Relaxed structures from a DFT study of interstitial Au in GaN (P63mc)

They can include metastable forms and reference structures, such as a clean host or a free molecule. Learned potentials proposed many of the starting structures, and made any amorphous part.

A periodic cell (AuGa36N36, charge +3), relaxed in r2SCAN:
73
Lattice="9.5516 0 0 4.7758 8.2719 0 0 0 10.3689" pbc="T T T"
Ga 4.785 4.574 0
N 9.662 2.297 1.602
Au 9.478 0.446 1.85
N 6.311 1.829 1.931
N 3.207 1.851 1.927
N 4.788 4.504 1.949
N 7.949 4.587 1.94
N 11.179 4.622 1.935
N 12.731 7.224 1.936
N 6.392 7.262 1.942
N 9.537 7.352 1.959
Ga 4.747 0.921 2.591
Ga 6.385 3.645 2.614
Ga 3.179 3.663 2.61
Ga 8.004 6.362 2.63
Ga 11.072 6.38 2.64
Ga 9.559 3.828 2.659
Ga 4.783 6.217 2.703
Ga 2.031 0.772 2.848
Ga 7.424 0.738 2.908
N 4.779 0.917 4.542
N 3.19 3.664 4.545
N 6.373 3.659 4.55
N 9.557 3.668 4.557
N 4.783 6.403 4.591
N 7.967 6.423 4.55
N 11.145 6.433 4.555
N 1.635 0.891 4.657
N 7.915 0.888 4.683
Ga 9.556 1.833 5.187
Ga 4.782 4.557 5.232
Ga 7.948 4.586 5.2
Ga 11.167 4.586 5.199
Ga 9.552 7.357 5.21
Ga 3.229 1.864 5.267
Ga 6.32 1.869 5.282
Ga 6.38 7.297 5.254
Ga 12.743 7.291 5.269
N 9.552 1.837 7.132
N 7.935 4.598 7.119
N 11.166 4.599 7.118
N 9.549 7.353 7.142
N 3.2 1.839 7.175
N 6.35 1.838 7.187
N 4.777 4.573 7.162
N 6.367 7.325 7.167
N 12.741 7.325 7.182
Ga 1.608 0.9 7.731
Ga 7.948 0.906 7.74
Ga 9.55 3.719 7.681
Ga 4.772 0.905 7.815
Ga 3.182 3.676 7.8
Ga 6.37 3.675 7.807
Ga 4.782 6.401 7.795
Ga 7.971 6.418 7.777
Ga 11.128 6.42 7.772
N 9.557 3.807 9.601
N 1.61 0.915 9.682
N 7.975 0.926 9.701
N 3.183 3.678 9.747
N 4.789 6.413 9.75
N 7.98 6.436 9.726
N 11.132 6.446 9.72
N 4.783 0.916 9.755
N 6.382 3.672 9.752
Ga 9.583 1.974 10.024
Ga 3.183 1.838 10.329
Ga 6.384 1.833 10.335
Ga 7.966 4.604 10.346
Ga 11.152 4.613 10.339
Ga 6.397 7.337 10.287
Ga 12.724 7.325 10.266
Ga 9.554 7.357 10.361

A periodic cell (AuGa36N36, charge +1), relaxed in r2SCAN:
73
Lattice="9.5516 0 0 4.7758 8.2719 0 0 0 10.3689" pbc="T T T"
Ga 4.793 4.579 0
Au 0.439 0.527 1.739
N 8.96 2.209 1.659
N 3.296 1.831 1.944
N 6.279 1.865 1.916
N 11.152 4.545 1.936
N 4.766 4.563 1.945
N 7.937 4.63 1.938
N 6.461 7.159 1.934
N 9.577 7.331 1.947
N 12.677 7.303 1.947
Ga 4.863 0.886 2.584
Ga 7.755 0.937 2.635
Ga 3.195 3.652 2.594
Ga 6.373 3.681 2.572
Ga 9.534 3.716 2.578
Ga 4.746 6.341 2.63
Ga 8.06 6.36 2.625
Ga 11.135 6.368 2.587
Ga 2.285 0.696 2.997
N 4.8 0.897 4.542
N 7.967 0.907 4.548
N 3.217 3.658 4.542
N 6.386 3.665 4.525
N 9.587 3.651 4.52
N 11.163 6.409 4.53
N 4.804 6.418 4.556
N 7.998 6.421 4.562
N 1.701 0.879 4.737
Ga 9.577 1.819 5.15
Ga 6.384 1.844 5.196
Ga 4.802 4.577 5.196
Ga 7.982 4.562 5.161
Ga 11.179 4.577 5.17
Ga 9.594 7.335 5.203
Ga 12.75 7.327 5.168
Ga 3.29 1.879 5.297
Ga 6.393 7.269 5.263
N 6.37 1.831 7.125
N 9.564 1.824 7.103
N 4.792 4.574 7.139
N 7.966 4.581 7.095
N 11.18 4.579 7.107
N 9.579 7.339 7.136
N 12.754 7.321 7.106
N 3.229 1.836 7.194
N 6.387 7.312 7.177
Ga 1.614 0.905 7.725
Ga 7.957 0.886 7.709
Ga 9.571 3.69 7.694
Ga 4.808 0.894 7.804
Ga 3.203 3.673 7.803
Ga 6.389 3.665 7.773
Ga 4.778 6.407 7.777
Ga 8 6.401 7.762
Ga 11.167 6.41 7.764
N 7.932 0.889 9.64
N 9.568 3.771 9.62
N 1.594 0.932 9.668
N 4.788 0.902 9.738
N 3.201 3.662 9.747
N 6.39 3.674 9.722
N 4.789 6.416 9.729
N 8.011 6.42 9.698
N 11.165 6.419 9.711
Ga 9.469 1.955 10.118
Ga 3.187 1.815 10.346
Ga 6.384 1.834 10.343
Ga 11.163 4.59 10.349
Ga 6.423 7.309 10.255
Ga 12.736 7.341 10.34
Ga 7.975 4.596 10.364
Ga 9.585 7.34 10.355

A periodic cell (AuGa36N36, charge -1), relaxed in r2SCAN:
73
Lattice="9.5516 0 0 4.7758 8.2719 0 0 0 10.3689" pbc="T T T"
Au 0.574 0.318 1.281
N 6.418 1.849 1.923
N 3.247 1.873 1.945
N 4.813 4.632 1.924
N 7.981 4.605 1.931
N 11.14 4.586 1.935
N 9.543 7.349 1.934
N 12.674 7.315 1.954
Ga 4.829 0.917 2.545
Ga 3.211 3.72 2.546
Ga 6.394 3.69 2.575
Ga 11.109 6.41 2.588
Ga 7.92 0.898 2.686
Ga 9.559 3.739 2.668
Ga 4.74 6.406 2.689
Ga 8.022 6.404 2.67
N 9.606 1.875 2.794
N 6.434 7.376 2.798
Ga 1.88 1.085 3.054
N 4.798 0.908 4.493
N 3.188 3.7 4.494
N 6.378 3.682 4.525
N 11.13 6.423 4.529
N 7.874 0.868 4.62
N 9.56 3.789 4.626
N 4.688 6.387 4.623
N 8.061 6.384 4.629
N 1.7 0.983 4.936
Ga 9.506 1.887 5.018
Ga 6.387 7.289 5.016
Ga 6.346 1.849 5.188
Ga 3.343 1.929 5.235
Ga 4.776 4.571 5.186
Ga 7.961 4.594 5.236
Ga 11.165 4.616 5.207
Ga 12.683 7.323 5.199
Ga 9.582 7.36 5.206
N 9.486 1.858 7.029
N 6.357 7.281 7.03
N 3.307 1.906 7.11
N 6.332 1.854 7.114
N 4.774 4.549 7.11
N 12.69 7.323 7.113
N 7.94 4.578 7.163
N 11.162 4.592 7.154
N 9.562 7.368 7.153
Ga 1.628 0.938 7.347
Ga 7.922 0.905 7.638
Ga 4.747 6.401 7.635
Ga 9.549 3.663 7.706
Ga 7.954 6.43 7.701
Ga 4.786 0.924 7.815
Ga 3.195 3.678 7.815
Ga 6.355 3.666 7.783
Ga 11.133 6.425 7.805
N 1.729 1.002 9.244
N 7.86 0.895 9.557
N 4.706 6.356 9.551
N 6.365 3.673 9.729
N 9.542 3.679 9.677
N 7.964 6.418 9.671
N 11.123 6.419 9.743
N 4.775 0.916 9.76
N 3.183 3.675 9.759
Ga 9.579 1.772 9.909
Ga 6.328 7.404 9.895
Ga 3.131 1.806 10.307
Ga 6.383 1.832 10.337
Ga 4.78 4.611 10.336
Ga 7.959 4.593 10.343
Ga 12.754 7.361 10.318
Ga 11.131 4.58 10.357
Ga 9.533 7.346 10.357

A periodic cell (AuGa36N36, atomic moments summing to 0.8 μB), relaxed in r2SCAN:
73
Lattice="9.5516 0 0 4.7758 8.2719 0 0 0 10.3689" pbc="T T T"
Ga 6.366 1.828 0.004
Ga 7.986 4.585 0.006
N 9.159 2.037 1.738
N 6.406 6.821 1.739
Au 0.718 0.317 1.851
N 6.298 1.828 1.943
N 3.299 1.915 1.921
N 4.795 4.535 1.911
N 8.002 4.563 1.95
N 11.153 4.625 1.908
N 12.676 7.299 1.935
N 9.531 7.355 1.937
Ga 3.226 3.76 2.546
Ga 4.757 0.907 2.591
Ga 7.829 0.907 2.592
Ga 6.4 3.661 2.563
Ga 9.582 3.684 2.598
Ga 4.732 6.301 2.599
Ga 7.998 6.381 2.583
Ga 11.098 6.426 2.571
Ga 1.828 1.823 3.143
N 4.802 0.917 4.546
N 7.975 0.921 4.533
N 3.215 3.677 4.543
N 6.381 3.675 4.52
N 4.793 6.425 4.532
N 7.975 6.443 4.527
N 11.148 6.428 4.52
N 9.547 3.694 4.574
N 1.663 0.963 4.821
Ga 12.742 7.346 5.145
Ga 6.386 1.846 5.176
Ga 9.526 1.859 5.241
Ga 4.81 4.593 5.188
Ga 7.953 4.607 5.165
Ga 11.161 4.598 5.173
Ga 6.388 7.346 5.162
Ga 9.567 7.353 5.173
Ga 3.313 1.869 5.327
N 6.365 1.836 7.12
N 4.787 4.577 7.127
N 7.953 4.588 7.101
N 11.163 4.592 7.116
N 6.374 7.328 7.119
N 12.734 7.342 7.084
N 9.565 7.356 7.112
N 9.53 1.84 7.169
N 3.227 1.851 7.217
Ga 1.601 0.909 7.716
Ga 7.937 0.893 7.748
Ga 9.553 3.701 7.732
Ga 4.765 6.422 7.724
Ga 7.984 6.416 7.723
Ga 4.804 0.903 7.808
Ga 3.193 3.691 7.801
Ga 6.382 3.668 7.775
Ga 11.149 6.431 7.752
N 8.027 6.391 9.649
N 1.598 0.898 9.66
N 4.777 0.91 9.738
N 7.922 0.889 9.675
N 3.188 3.673 9.733
N 6.39 3.667 9.723
N 9.569 3.719 9.657
N 4.75 6.404 9.657
N 11.146 6.436 9.694
Ga 9.499 1.883 10.193
Ga 6.411 7.238 10.194
Ga 4.791 4.584 10.341
Ga 11.15 4.606 10.334
Ga 12.732 7.335 10.34
Ga 3.169 1.823 10.353
Ga 9.559 7.346 10.353

A periodic cell (AuGa36N36, charge +2, atomic moments summing to 0.8 μB), relaxed in r2SCAN:
73
Lattice="9.5516 0 0 4.7758 8.2719 0 0 0 10.3689" pbc="T T T"
N 8.97 2.279 1.601
Au 9.876 0.566 1.765
N 3.331 1.833 1.932
N 6.389 1.862 1.913
N 4.774 4.548 1.939
N 11.134 4.51 1.929
N 7.915 4.681 1.934
N 6.425 7.249 1.926
N 12.689 7.247 1.942
N 9.588 7.343 1.944
Ga 4.89 0.895 2.583
Ga 3.199 3.652 2.598
Ga 6.383 3.695 2.585
Ga 9.486 3.795 2.621
Ga 4.762 6.31 2.642
Ga 11.117 6.337 2.591
Ga 8.04 6.412 2.626
Ga 7.692 0.788 2.735
Ga 2.255 0.741 2.963
N 4.814 0.902 4.532
N 3.217 3.655 4.539
N 6.391 3.663 4.527
N 9.571 3.651 4.534
N 11.163 6.399 4.527
N 7.966 0.885 4.595
N 4.811 6.41 4.557
N 7.995 6.432 4.556
N 1.695 0.886 4.713
Ga 9.581 1.819 5.169
Ga 6.381 1.852 5.216
Ga 4.804 4.57 5.203
Ga 7.97 4.58 5.176
Ga 11.18 4.569 5.177
Ga 9.597 7.338 5.201
Ga 12.755 7.291 5.198
Ga 3.292 1.873 5.29
Ga 6.395 7.279 5.261
N 6.374 1.83 7.136
N 9.564 1.821 7.117
N 4.796 4.569 7.141
N 7.963 4.588 7.102
N 11.18 4.574 7.107
N 9.582 7.34 7.133
N 12.756 7.304 7.122
N 3.231 1.83 7.188
N 6.387 7.316 7.175
Ga 1.622 0.901 7.725
Ga 7.954 0.872 7.7
Ga 9.567 3.697 7.685
Ga 4.811 0.892 7.802
Ga 3.205 3.67 7.795
Ga 6.39 3.665 7.776
Ga 4.788 6.399 7.781
Ga 8.001 6.41 7.761
Ga 11.161 6.402 7.765
N 7.939 0.872 9.638
N 9.565 3.771 9.618
N 1.601 0.93 9.683
N 4.8 0.904 9.742
N 3.205 3.662 9.741
N 6.398 3.671 9.725
N 4.799 6.412 9.734
N 8.011 6.432 9.7
N 11.161 6.41 9.713
Ga 9.485 1.938 10.019
Ga 3.203 1.821 10.333
Ga 6.4 1.831 10.318
Ga 11.164 4.58 10.335
Ga 6.423 7.315 10.252
Ga 9.589 7.341 10.349
Ga 12.737 7.318 10.319
Ga 4.798 4.572 10.359
Ga 7.974 4.609 10.352

A periodic cell (AuGa36N36, charge +2, atomic moments summing to 0.8 μB), relaxed in r2SCAN:
73
Lattice="9.5516 0 0 4.7758 8.2719 0 0 0 10.3689" pbc="T T T"
Ga 3.197 1.818 0.015
Ga 6.328 1.853 0.009
Ga 9.619 1.853 0.009
Ga 4.792 4.515 0.007
Ga 7.966 4.57 0.015
Ga 6.433 7.362 0.007
Ga 11.154 4.497 0.068
Ga 9.499 7.367 0.064
N 6.309 1.854 1.937
N 9.632 1.865 1.935
N 4.787 4.493 1.936
N 6.453 7.367 1.936
N 3.194 1.815 1.968
N 11.163 4.528 1.989
N 7.966 4.571 1.972
N 9.529 7.357 1.986
N 12.786 7.353 2.039
Ga 7.967 1.091 2.379
Ga 4.949 6.309 2.377
Ga 11.093 6.374 2.432
Ga 1.618 0.907 2.623
Ga 4.77 0.908 2.632
Ga 3.198 3.633 2.635
Ga 6.377 3.651 2.64
Ga 9.558 3.667 2.638
Ga 7.979 6.402 2.636
Ga 12.987 7.471 4.045
N 7.998 1.06 4.361
N 4.931 6.359 4.365
N 11.085 6.378 4.407
N 1.605 0.903 4.571
N 4.789 0.897 4.576
N 6.37 3.648 4.577
N 3.197 3.663 4.578
N 9.555 3.666 4.576
N 7.963 6.404 4.575
Ga 3.201 1.824 5.206
Ga 6.394 1.801 5.188
Ga 9.566 1.828 5.192
Ga 4.785 4.596 5.188
Ga 7.958 4.569 5.205
Ga 11.145 4.552 5.189
Ga 6.382 7.336 5.192
Ga 9.522 7.336 5.18
Au 12.122 7.031 6.106
N 3.186 1.806 7.146
N 9.534 1.791 7.144
N 7.948 4.556 7.147
N 6.349 7.317 7.145
N 6.38 1.791 7.155
N 4.769 4.588 7.151
N 11.116 4.554 7.184
N 9.539 7.295 7.184
Ga 1.592 0.89 7.774
Ga 4.771 0.882 7.786
Ga 3.179 3.64 7.785
Ga 6.357 3.639 7.767
Ga 9.521 3.622 7.783
Ga 7.924 6.38 7.786
Ga 7.967 0.979 7.928
Ga 4.853 6.362 7.919
N 12.758 7.335 7.934
Ga 10.962 6.276 8.102
N 1.612 0.902 9.717
N 4.778 0.894 9.732
N 3.189 3.648 9.731
N 6.382 3.659 9.71
N 9.558 3.665 9.728
N 7.977 6.402 9.728
N 7.973 0.975 9.891
N 4.849 6.379 9.884
N 11.099 6.377 9.984
Ga 12.767 7.349 10.29

A periodic cell (AuGa36N36, charge +2, atomic moments summing to 0.8 μB), relaxed in r2SCAN:
73
Lattice="9.5516 0 0 4.7758 8.2719 0 0 0 10.3689" pbc="T T T"
Ga 3.271 1.869 0.03
Ga 9.507 1.87 0.052
N 6.386 1.817 1.944
N 4.786 4.498 1.897
N 7.982 4.491 1.926
N 9.622 7.373 1.921
N 12.688 7.376 1.904
N 3.248 1.842 1.953
N 9.529 1.839 1.972
N 11.154 4.587 1.95
N 6.378 7.29 2.021
Ga 1.616 0.98 2.39
Ga 4.619 6.319 2.364
Ga 8.129 6.322 2.369
Ga 4.811 0.909 2.604
Ga 7.961 0.91 2.611
Ga 6.38 3.637 2.593
Ga 3.185 3.66 2.597
Ga 9.579 3.655 2.624
Ga 11.155 6.423 2.61
Ga 6.355 7.111 4.03
N 1.62 1 4.374
N 4.675 6.344 4.356
N 8.071 6.333 4.359
N 3.195 3.697 4.539
N 6.38 3.666 4.54
N 4.8 0.91 4.551
N 7.986 0.91 4.555
N 9.574 3.674 4.56
N 11.156 6.438 4.552
Ga 3.246 1.889 5.132
Ga 6.392 1.827 5.185
Ga 9.561 1.849 5.17
Ga 4.794 4.59 5.162
Ga 7.972 4.578 5.172
Ga 11.157 4.605 5.182
Ga 9.55 7.338 5.163
Ga 12.76 7.345 5.163
Au 6.624 8.053 6.083
N 6.371 1.827 7.125
N 4.786 4.595 7.114
N 7.961 4.603 7.129
N 11.148 4.598 7.125
N 9.534 7.335 7.131
N 12.764 7.343 7.119
N 3.171 1.838 7.157
N 9.564 1.853 7.163
Ga 11.155 6.433 7.747
Ga 4.787 0.906 7.766
Ga 7.962 0.916 7.764
Ga 3.181 3.708 7.763
Ga 6.375 3.663 7.756
Ga 9.553 3.699 7.765
Ga 4.718 6.38 7.86
Ga 8.052 6.351 7.931
N 6.389 7.317 7.895
Ga 1.545 1.11 8.097
N 4.799 0.912 9.707
N 7.978 0.92 9.709
N 3.192 3.67 9.701
N 6.392 3.654 9.699
N 9.583 3.661 9.708
N 11.17 6.417 9.689
N 4.749 6.394 9.828
N 8.051 6.376 9.884
N 1.61 0.973 9.976
Ga 4.802 4.53 10.336
Ga 6.403 7.317 10.274
Ga 12.711 7.372 10.341
Ga 6.386 1.826 10.362
Ga 7.988 4.518 10.367
Ga 11.161 4.593 10.362
Ga 9.632 7.365 10.361

A periodic cell (AuGa36N36, charge +1), relaxed in r2SCAN:
73
Lattice="9.5516 0 0 4.7758 8.2719 0 0 0 10.3689" pbc="T T T"
Ga 6.401 1.853 0.014
Ga 9.551 1.852 0.007
Ga 4.762 4.596 0.006
Ga 7.957 4.617 0.024
Ga 11.145 4.621 0.013
Ga 9.573 7.343 0.017
Ga 6.386 7.402 0.003
Ga 12.757 7.361 0.023
Au 3.763 1.509 0.908
N 6.419 1.816 2.004
N 9.594 1.838 1.959
N 4.778 4.583 1.966
N 7.971 4.602 1.963
N 11.178 4.583 1.967
N 9.607 7.339 2.012
N 12.767 7.349 1.965
N 6.394 7.38 1.964
Ga 8.014 0.907 2.603
Ga 6.386 3.672 2.599
Ga 9.565 3.683 2.587
Ga 4.804 6.433 2.581
Ga 7.985 6.439 2.6
Ga 11.192 6.417 2.604
Ga 1.538 0.89 2.735
Ga 3.196 3.764 2.742
N 3.185 1.857 2.754
Ga 4.972 0.819 2.9
N 7.968 0.923 4.549
N 6.387 3.687 4.548
N 9.554 3.699 4.532
N 7.98 6.442 4.55
N 4.787 6.452 4.528
N 11.163 6.46 4.55
N 1.538 0.9 4.704
N 3.193 3.769 4.712
N 4.847 0.901 4.794
Ga 3.177 1.864 5.084
Ga 6.444 1.883 5.247
Ga 9.51 1.883 5.191
Ga 4.837 4.647 5.192
Ga 7.969 4.61 5.197
Ga 11.103 4.647 5.192
Ga 6.377 7.31 5.19
Ga 9.57 7.3 5.246
Ga 12.757 7.364 5.2
N 9.466 1.896 7.118
N 4.843 4.648 7.123
N 11.065 4.665 7.12
N 6.371 7.291 7.12
N 3.137 1.883 7.23
N 6.396 1.878 7.171
N 7.955 4.611 7.154
N 9.545 7.327 7.171
N 12.743 7.364 7.162
Ga 1.42 0.842 7.559
Ga 4.828 0.901 7.625
Ga 3.179 3.892 7.557
Ga 7.947 0.929 7.824
Ga 6.38 3.699 7.819
Ga 9.531 3.704 7.807
Ga 4.781 6.448 7.825
Ga 7.959 6.431 7.816
Ga 11.144 6.465 7.824
Ga 2.932 2.014 9.237
N 1.442 0.885 9.533
N 3.156 3.869 9.537
N 4.854 0.89 9.593
N 7.965 0.925 9.764
N 6.368 3.689 9.765
N 9.554 3.695 9.756
N 4.799 6.445 9.766
N 7.968 6.455 9.761
N 11.159 6.456 9.762

A periodic cell (AuGa36N36, atomic moments summing to 0.8 μB), relaxed in r2SCAN:
73
Lattice="9.5516 0 0 4.7758 8.2719 0 0 0 10.3689" pbc="T T T"
Ga 3.179 1.842 0.005
Ga 6.351 1.774 0.012
Ga 9.559 1.772 0.009
Ga 4.702 4.631 0.015
Ga 11.21 4.632 0.008
Ga 6.318 7.394 0.015
Ga 9.591 7.394 0.013
Ga 12.731 7.356 0.001
N 6.362 1.774 1.935
N 9.54 1.771 1.932
N 4.702 4.643 1.932
N 11.205 4.644 1.925
N 6.294 7.399 1.944
N 9.605 7.395 1.942
N 3.175 1.845 1.968
N 7.952 4.618 2.02
N 12.726 7.356 1.953
Ga 6.253 3.626 2.369
Ga 9.657 3.622 2.353
Ga 7.948 6.593 2.391
Ga 1.579 0.934 2.636
Ga 4.77 0.932 2.632
Ga 7.951 0.907 2.611
Ga 3.175 3.684 2.634
Ga 4.751 6.446 2.619
Ga 11.151 6.445 2.618
Ga 7.984 4.677 4.126
N 6.22 3.656 4.309
N 9.711 3.651 4.292
N 7.955 6.566 4.367
N 7.954 0.909 4.549
N 1.578 0.929 4.574
N 4.775 0.925 4.572
N 3.183 3.683 4.574
N 4.774 6.441 4.563
N 11.14 6.442 4.563
Ga 3.178 1.844 5.192
Ga 6.37 1.874 5.167
Ga 9.531 1.888 5.175
Ga 4.785 4.597 5.174
Ga 11.131 4.597 5.173
Ga 6.379 7.348 5.176
Ga 9.533 7.348 5.173
Ga 12.733 7.359 5.191
Au 7.931 3.816 6.216
N 3.175 1.826 7.136
N 4.764 4.585 7.141
N 11.133 4.584 7.14
N 6.382 7.327 7.135
N 9.523 7.325 7.129
N 12.728 7.345 7.133
N 6.323 1.811 7.178
N 9.579 1.811 7.187
Ga 1.607 0.89 7.772
Ga 4.744 0.888 7.771
Ga 7.951 0.905 7.774
Ga 3.173 3.664 7.755
Ga 4.772 6.43 7.761
Ga 11.132 6.43 7.759
Ga 7.952 6.513 7.912
Ga 6.219 3.633 7.993
Ga 9.666 3.638 7.979
N 7.946 4.651 8.115
N 1.599 0.923 9.716
N 4.759 0.924 9.716
N 7.954 0.914 9.72
N 3.181 3.667 9.7
N 4.766 6.445 9.71
N 11.144 6.447 9.707
N 6.272 3.632 9.931
N 9.64 3.632 9.929
N 7.955 6.549 9.902
Ga 7.956 4.612 10.205

A periodic cell (AuGa36N36, charge +2, atomic moments summing to 0.8 μB), relaxed in r2SCAN:
73
Lattice="9.5516 0 0 4.7758 8.2719 0 0 0 10.3689" pbc="T T T"
Ga 6.406 1.856 0.014
Ga 9.551 1.855 0.014
Ga 4.77 4.6 0.007
Ga 7.96 4.616 0.023
Ga 11.146 4.616 0.018
Ga 9.579 7.334 0.013
Ga 6.385 7.388 0.005
Ga 12.76 7.36 0.023
Au 3.734 1.498 0.902
N 6.412 1.823 1.998
N 9.591 1.839 1.962
N 4.773 4.583 1.965
N 7.971 4.604 1.962
N 11.175 4.584 1.97
N 9.601 7.344 2.005
N 6.393 7.384 1.964
N 12.765 7.351 1.963
Ga 8.007 0.91 2.605
Ga 6.388 3.678 2.6
Ga 9.562 3.685 2.592
Ga 4.803 6.437 2.584
Ga 7.981 6.439 2.601
Ga 11.193 6.424 2.608
Ga 1.526 0.886 2.744
N 3.173 1.867 2.74
Ga 3.197 3.783 2.757
Ga 4.977 0.825 2.89
N 6.387 3.691 4.546
N 9.555 3.698 4.537
N 7.979 6.442 4.548
N 4.787 6.453 4.527
N 7.964 0.925 4.551
N 11.161 6.464 4.551
N 1.54 0.902 4.709
N 3.193 3.772 4.718
N 4.832 0.91 4.784
Ga 3.167 1.873 5.104
Ga 6.441 1.889 5.24
Ga 9.508 1.885 5.194
Ga 7.97 4.612 5.198
Ga 4.843 4.651 5.193
Ga 11.103 4.651 5.196
Ga 6.379 7.307 5.191
Ga 9.567 7.301 5.239
Ga 12.759 7.365 5.2
N 9.471 1.893 7.125
N 4.846 4.646 7.123
N 11.071 4.66 7.128
N 6.373 7.287 7.121
N 3.141 1.879 7.226
N 6.394 1.875 7.167
N 7.959 4.609 7.154
N 9.548 7.327 7.166
N 12.744 7.363 7.16
Ga 1.424 0.833 7.555
Ga 4.833 0.895 7.627
Ga 3.187 3.891 7.553
Ga 7.947 0.923 7.818
Ga 6.383 3.698 7.816
Ga 9.533 3.702 7.809
Ga 4.781 6.446 7.822
Ga 7.963 6.429 7.812
Ga 11.148 6.463 7.82
Ga 2.94 2.008 9.213
N 1.451 0.883 9.547
N 3.16 3.853 9.549
N 4.851 0.891 9.601
N 7.968 0.924 9.758
N 6.369 3.688 9.762
N 9.557 3.692 9.757
N 4.798 6.444 9.763
N 11.164 6.449 9.758
N 7.971 6.454 9.758

A periodic cell (AuGa70N70, charge +1), relaxed in r2SCAN:
141
Lattice="9.5516 5.5146 -5.1844 3.1839 11.0292 5.1844 11.1435 -2.7573 5.1844" pbc="T T T"
N 7.972 4.601 -3.222
N 11.145 4.623 -3.233
N 9.549 7.351 -3.226
N 12.729 7.363 -2.66
Ga 6.393 3.675 -2.58
Ga 9.561 3.682 -2.584
Ga 7.958 6.433 -2.571
Ga 11.09 6.422 -2.485
N 6.37 3.661 -0.624
N 9.549 3.68 -0.628
N 12.724 3.709 -0.632
N 15.912 3.685 -0.625
N 7.955 6.432 -0.621
N 9.562 9.189 -0.625
N 11.147 11.949 -0.632
N 11.098 6.424 -0.543
N 12.733 9.243 -0.531
N 14.376 6.412 -0.439
Ga 6.482 1.829 0.023
Ga 9.582 1.852 0.018
Ga 12.709 1.872 -0.045
Ga 4.768 4.57 0.012
Ga 7.96 4.601 0.022
Ga 11.124 4.598 0.048
Ga 17.49 4.602 0.026
Ga 6.372 7.341 0.029
Ga 12.719 7.362 0.01
Ga 7.965 10.095 -0.006
Ga 11.129 10.129 0.048
Ga 12.739 12.869 0.007
Ga 14.325 4.555 0.077
Ga 9.528 7.36 0.051
Ga 15.961 7.376 0.089
Ga 14.335 10.128 0.056
Au 3.867 1.461 0.716
N 12.673 1.901 1.896
N 16.003 1.896 1.909
N 7.958 10.086 1.936
N 9.581 12.886 1.93
N 4.81 -0.935 2.007
N 6.41 1.821 2.015
N 9.558 1.854 1.97
N 1.598 4.588 1.965
N 4.765 4.577 1.966
N 7.946 4.594 1.975
N 11.119 4.607 1.992
N 14.325 4.572 2.012
N 17.523 4.611 1.972
N 6.368 7.343 1.978
N 9.532 7.357 1.994
N 12.724 7.353 1.976
N 15.935 7.366 2.028
N 19.12 7.364 1.98
N 11.127 10.121 1.991
N 14.335 10.117 2.003
N 17.508 10.115 1.994
N 12.739 12.878 1.954
N 15.927 12.884 1.973
Ga 14.344 1.18 2.397
Ga 8.032 11.914 2.514
Ga 7.998 0.914 2.631
Ga 11.134 0.934 2.588
Ga 6.364 3.668 2.627
Ga 9.535 3.685 2.626
Ga 12.699 3.712 2.632
Ga 15.949 3.711 2.635
Ga 4.779 6.422 2.606
Ga 7.953 6.426 2.627
Ga 11.132 6.445 2.617
Ga 14.317 6.434 2.597
Ga 17.536 6.437 2.612
Ga 20.707 6.428 2.611
Ga 6.379 9.178 2.602
Ga 9.551 9.185 2.624
Ga 12.725 9.189 2.597
Ga 15.922 9.204 2.639
Ga 19.1 9.199 2.625
Ga 11.162 11.956 2.611
Ga 14.327 11.966 2.589
Ga 17.512 11.954 2.614
Ga 15.921 14.73 2.601
Ga 3.177 3.736 2.711
Ga 4.913 0.843 2.865
Ga 13.858 -0.648 4.068
N 14.262 1.163 4.354
N 8.242 11.796 4.404
N 11.145 0.922 4.547
N 14.321 6.416 4.545
N 12.731 9.174 4.543
N 20.719 11.949 4.537
N 14.334 11.962 4.529
N 9.499 -1.84 4.552
N 7.971 0.924 4.585
N 6.361 3.677 4.584
N 9.538 3.681 4.576
N 12.705 3.714 4.572
N 15.928 3.665 4.576
N 4.783 6.437 4.562
N 7.955 6.43 4.579
N 11.146 6.429 4.569
N 17.529 6.414 4.552
N 9.591 9.14 4.571
N 3.194 9.188 4.551
N 6.379 9.207 4.557
N 15.922 9.192 4.611
N 19.094 9.202 4.596
N 11.221 11.935 4.559
N 17.519 11.96 4.594
Ga 15.923 7.306 5.138
Ga 14.291 10.133 5.135
Ga 19.151 12.884 5.149
Ga 11.062 -0.913 5.198
Ga 9.555 1.85 5.212
Ga 12.694 1.9 5.21
Ga 7.949 4.598 5.219
Ga 11.123 4.609 5.213
Ga 14.326 4.586 5.197
Ga 9.561 7.325 5.211
Ga 12.742 7.344 5.189
Ga 6.366 7.361 5.202
Ga 8.015 10.036 5.205
Ga 4.783 10.133 5.181
Ga 11.157 10.099 5.197
Ga 17.504 10.124 5.203
Ga 20.717 10.123 5.174
Ga 22.3 12.869 5.193
N 14.322 4.566 7.148
N 12.748 7.35 7.144
N 15.911 7.256 7.083
N 14.245 10.146 7.077
N 11.138 4.588 7.163
N 9.56 7.335 7.166
N 11.134 10.113 7.15
N 17.468 10.141 7.282
Ga 15.704 9.053 7.568
Ga 12.729 3.666 7.791
Ga 11.16 6.425 7.778
Ga 14.311 6.388 7.788
Ga 9.569 9.169 7.798
Ga 12.696 9.186 7.786
N 15.673 9.129 9.529
